Relaxed structures: SrCaCr2O8

Films of SrCaCr2O8 with (100) faces were cut to different thicknesses. Each has the bulk's composition, and bare surfaces. The in-plane lattice was held at the bulk's, and all atoms relaxed.

The (100) surface of SrCaCr2O8 (I-4m2), 3.7 Å film, relaxed in HSE06:
12
Lattice="7.4226 0 0 0 6.3877 0 0 0 15.6434" pbc="T T F"
O 3.711 5.534 6.551
O 0 5.691 6.563
Cr 3.711 0.12 7.822
O 2.391 1.123 7.822
O 5.031 1.123 7.822
Ca 0 1.359 7.822
Sr 3.711 3.358 7.822
O 1.278 3.649 7.822
O 6.144 3.649 7.822
Cr 0 4.688 7.822
O 3.711 5.534 9.092
O 0 5.691 9.08

The (100) surface of SrCaCr2O8 (I-4m2), 3.7 Å film, relaxed in PBEsol:
12
Lattice="7.3794 0 0 0 6.3406 0 0 0 15.6434" pbc="T T F"
O 3.69 5.446 6.539
O 0 5.699 6.553
Cr 3.69 0.095 7.822
O 2.36 1.11 7.822
O 5.02 1.11 7.822
Ca 0 1.376 7.822
Sr 3.69 3.31 7.822
O 1.285 3.622 7.822
O 6.094 3.622 7.822
Cr 0 4.678 7.822
O 3.69 5.446 9.104
O 0 5.699 9.091

The (100) surface of SrCaCr2O8 (I-4m2), 3.7 Å film, relaxed in r2SCAN:
12
Lattice="7.3929 0 0 0 6.3836 0 0 0 15.6434" pbc="T T F"
O 3.696 5.497 6.54
O 0 5.723 6.553
Cr 3.696 0.097 7.822
O 2.368 1.111 7.822
O 5.025 1.111 7.822
Ca 0 1.39 7.822
Sr 3.696 3.331 7.822
O 1.282 3.652 7.822
O 6.111 3.652 7.822
Cr 0 4.71 7.822
O 3.696 5.497 9.104
O 0 5.723 9.09

The (100) surface of SrCaCr2O8 (I-4m2), 3.7 Å film, relaxed in r2SCAN+rVV10:
12
Lattice="7.3475 0 0 0 6.3719 0 0 0 15.6434" pbc="T T F"
O 3.674 5.477 6.54
O 0 5.723 6.553
Cr 3.674 0.086 7.822
O 2.347 1.103 7.822
O 5 1.103 7.822
Ca 0 1.403 7.822
Sr 3.674 3.313 7.822
O 1.278 3.65 7.822
O 6.069 3.65 7.822
Cr 0 4.711 7.822
O 3.674 5.477 9.104
O 0 5.723 9.09

The (100) surface of SrCaCr2O8 (I-4m2), 7.4 Å film, relaxed in HSE06:
24
Lattice="7.4226 0 0 0 6.3877 0 0 0 19.3331" pbc="T T F"
O 0 5.791 6.46
O 3.711 5.458 6.615
O 1.279 3.731 7.624
O 6.144 3.731 7.624
Cr 0 4.757 7.67
O 2.4 1.031 7.823
O 5.022 1.031 7.823
Cr 3.711 0.045 7.865
Ca 0 1.529 7.903
Sr 3.711 3.242 7.917
O 0 5.725 9.001
O 3.711 5.449 9.188
O 0 2.255 10.145
O 3.711 2.531 10.332
Sr 0 0.048 11.416
Ca 3.711 4.723 11.43
Cr 0 3.239 11.468
O 1.311 4.225 11.51
O 6.112 4.225 11.51
O 2.432 0.537 11.709
O 4.99 0.537 11.709
Cr 3.711 1.563 11.663
O 0 2.264 12.718
O 3.711 2.598 12.873

The (100) surface of SrCaCr2O8 (I-4m2), 7.4 Å film, relaxed in PBEsol:
24
Lattice="7.3794 0 0 0 6.3406 0 0 0 19.3331" pbc="T T F"
O 0 5.796 6.459
O 3.69 5.383 6.629
O 1.288 3.692 7.617
O 6.091 3.692 7.617
Cr 0 4.73 7.672
O 2.365 1.032 7.844
O 5.014 1.032 7.844
Cr 3.69 0.037 7.891
Ca 0 1.522 7.888
Sr 3.69 3.212 7.936
O 0 5.698 9.021
O 3.69 5.387 9.228
O 0 2.217 10.106
O 3.69 2.527 10.313
Sr 0 0.041 11.397
Cr 0 3.207 11.442
Ca 3.69 4.692 11.445
O 1.324 4.203 11.489
O 6.055 4.203 11.489
O 2.401 0.522 11.717
O 4.978 0.522 11.717
Cr 3.69 1.56 11.662
O 0 2.213 12.704
O 3.69 2.626 12.874

The (100) surface of SrCaCr2O8 (I-4m2), 7.4 Å film, relaxed in r2SCAN:
24
Lattice="7.3929 0 0 0 6.3836 0 0 0 19.3331" pbc="T T F"
O 0 5.822 6.457
O 3.696 5.439 6.626
O 1.285 3.724 7.615
O 6.108 3.724 7.615
Cr 0 4.762 7.668
O 2.373 1.032 7.847
O 5.02 1.032 7.847
Cr 3.696 0.038 7.891
Ca 0 1.531 7.882
Sr 3.696 3.234 7.923
O 0 5.726 9.015
O 3.696 5.43 9.222
O 0 2.238 10.111
O 3.696 2.534 10.318
Sr 0 0.042 11.41
Cr 0 3.23 11.442
O 1.323 4.223 11.486
O 6.07 4.223 11.486
Ca 3.696 4.723 11.451
O 2.411 0.532 11.719
O 4.982 0.532 11.719
Cr 3.696 1.57 11.665
O 0 2.247 12.707
O 3.696 2.631 12.876

The (100) surface of SrCaCr2O8 (I-4m2), 7.4 Å film, relaxed in r2SCAN+rVV10:
24
Lattice="7.3475 0 0 0 6.3719 0 0 0 19.3331" pbc="T T F"
O 0 5.818 6.458
O 3.674 5.428 6.644
O 1.283 3.717 7.613
O 6.064 3.717 7.613
Cr 0 4.756 7.668
Cr 3.674 0.036 7.911
O 2.352 1.029 7.869
O 4.996 1.029 7.869
Ca 0 1.532 7.874
Sr 3.674 3.225 7.94
O 0 5.716 9.015
O 3.674 5.414 9.24
O 0 2.229 10.093
O 3.674 2.53 10.318
Sr 0 0.039 11.393
Cr 0 3.222 11.423
O 1.322 4.215 11.464
O 6.025 4.215 11.464
Ca 3.674 4.718 11.459
O 2.391 0.531 11.72
O 4.957 0.531 11.72
Cr 3.674 1.57 11.665
O 0 2.242 12.689
O 3.674 2.632 12.875

The (100) surface of SrCaCr2O8 (I-4m2), 11.1 Å film, relaxed in HSE06:
36
Lattice="7.4226 0 0 0 6.3877 0 0 0 23.0228" pbc="T T F"
O 0 5.79 6.5
O 3.711 5.481 6.584
O 1.276 3.718 7.652
O 6.146 3.718 7.652
Cr 0 4.744 7.703
Cr 3.711 0.064 7.843
O 2.398 1.05 7.804
O 5.024 1.05 7.804
Sr 3.711 3.271 7.837
Ca 0 1.499 7.929
O 0 5.697 9.042
O 3.711 5.471 9.159
O 0 2.181 10.207
O 3.711 2.63 10.235
O 2.431 0.624 11.511
O 4.992 0.624 11.511
Cr 3.711 1.623 11.511
Cr 0 3.159 11.511
O 1.303 4.128 11.511
O 6.119 4.128 11.511
Ca 3.711 4.823 11.511
Sr 0 6.335 11.511
O 0 2.181 12.816
O 3.711 2.63 12.787
O 3.711 5.471 13.863
O 0 5.697 13.981
Ca 0 1.499 15.094
Cr 3.711 0.064 15.18
O 2.398 1.05 15.219
O 5.024 1.05 15.219
Sr 3.711 3.271 15.186
Cr 0 4.744 15.32
O 1.276 3.718 15.371
O 6.146 3.718 15.371
O 3.711 5.481 16.438
O 0 5.79 16.523

The (100) surface of SrCaCr2O8 (I-4m2), 11.1 Å film, relaxed in PBEsol:
36
Lattice="7.3794 0 0 0 6.3406 0 0 0 23.0228" pbc="T T F"
O 0 5.795 6.516
O 3.69 5.409 6.596
O 1.285 3.683 7.667
O 6.094 3.683 7.667
Cr 0 4.723 7.724
O 2.364 1.05 7.83
O 5.015 1.05 7.83
Cr 3.69 0.054 7.87
Ca 0 1.5 7.939
Sr 3.69 3.237 7.854
O 0 5.678 9.079
O 3.69 5.403 9.198
O 0 2.149 10.193
O 3.69 2.624 10.224
O 2.398 0.593 11.511
O 4.981 0.593 11.511
Cr 3.69 1.605 11.511
Cr 0 3.136 11.511
O 1.319 4.114 11.511
O 6.06 4.114 11.511
Ca 3.69 4.777 11.511
Sr 0 6.29 11.511
O 0 2.149 12.83
O 3.69 2.624 12.799
O 3.69 5.403 13.825
O 0 5.678 13.944
Ca 0 1.5 15.084
Cr 3.69 0.054 15.153
O 2.364 1.05 15.193
O 5.015 1.05 15.193
Sr 3.69 3.237 15.169
Cr 0 4.723 15.299
O 1.285 3.683 15.356
O 6.094 3.683 15.356
O 3.69 5.409 16.426
O 0 5.795 16.507

The (100) surface of SrCaCr2O8 (I-4m2), 11.1 Å film, relaxed in r2SCAN:
36
Lattice="7.3929 0 0 0 6.3836 0 0 0 23.0228" pbc="T T F"
O 0 5.819 6.508
O 3.696 5.463 6.591
O 1.282 3.714 7.661
O 6.111 3.714 7.661
Cr 0 4.754 7.716
O 2.372 1.047 7.832
O 5.021 1.047 7.832
Sr 3.696 3.258 7.837
Cr 3.696 0.053 7.867
Ca 0 1.511 7.931
O 0 5.708 9.068
O 3.696 5.443 9.189
O 0 2.176 10.194
O 3.696 2.634 10.226
O 2.407 0.608 11.511
O 4.986 0.608 11.511
Cr 3.696 1.617 11.511
Cr 0 3.161 11.511
O 1.318 4.136 11.511
O 6.075 4.136 11.511
Ca 3.696 4.809 11.511
Sr 0 6.336 11.511
O 0 2.176 12.828
O 3.696 2.634 12.797
O 3.696 5.443 13.833
O 0 5.708 13.955
Ca 0 1.511 15.091
Cr 3.696 0.053 15.155
O 2.372 1.047 15.191
O 5.021 1.047 15.191
Sr 3.696 3.258 15.186
Cr 0 4.754 15.306
O 1.282 3.714 15.361
O 6.111 3.714 15.361
O 3.696 5.463 16.432
O 0 5.819 16.515

The (100) surface of SrCaCr2O8 (I-4m2), 11.1 Å film, relaxed in r2SCAN+rVV10:
36
Lattice="7.3475 0 0 0 6.3719 0 0 0 23.0228" pbc="T T F"
O 0 5.814 6.528
O 3.674 5.452 6.612
O 1.279 3.708 7.682
O 6.068 3.708 7.682
Cr 0 4.75 7.737
Cr 3.674 0.048 7.892
O 2.35 1.043 7.86
O 4.997 1.043 7.86
Ca 0 1.516 7.946
Sr 3.674 3.245 7.852
O 0 5.703 9.087
O 3.674 5.423 9.209
O 0 2.174 10.195
O 3.674 2.63 10.226
O 2.386 0.604 11.511
O 4.961 0.604 11.511
Cr 3.674 1.614 11.511
Cr 0 3.158 11.511
O 1.317 4.132 11.511
O 6.03 4.132 11.511
Ca 3.674 4.797 11.511
Sr 0 6.326 11.511
O 0 2.174 12.827
O 3.674 2.63 12.797
O 3.674 5.423 13.814
O 0 5.703 13.936
Cr 3.674 0.048 15.131
Ca 0 1.516 15.077
O 2.35 1.043 15.163
O 4.997 1.043 15.163
Sr 3.674 3.245 15.171
O 1.279 3.708 15.34
O 6.068 3.708 15.34
Cr 0 4.75 15.286
O 3.674 5.452 16.411
O 0 5.814 16.495
